Relaxed structures: ZnSnO2

In ZnSnO2, every O atom was replaced by S or Se. Each began in the structure of ZnSnO2, and the atoms and the lattice relaxed within its symmetry.

ZnSnO2 (Pm), relaxed in PBEsol (VASP):
{"group": "Pm", "cell": {"a": 3.505, "b": 3.386, "c": 5.176, "beta": 104.31}, "sites": [["O", "1a", 0.8144, 0, 0.1924], ["O", "1b", 0.156, 0.5, 0.7775], ["Sn", "1a", 0.2799, 0, 0.5336], ["Zn", "1b", 0.7496, 0.5, 0.9965]]}

ZnSnS2 (Pm), unstable to distortion according to a learned potential, relaxed in PBEsol (VASP):
{"group": "Pm", "cell": {"a": 3.905, "b": 3.918, "c": 6.221, "beta": 106.59}, "sites": [["S", "1a", 0.2112, 0, 0.799], ["S", "1b", 0.8761, 0.5, 0.238], ["Sn", "1a", 0.6416, 0, 0.4594], ["Zn", "1b", 0.2711, 0.5, 0.0035]]}
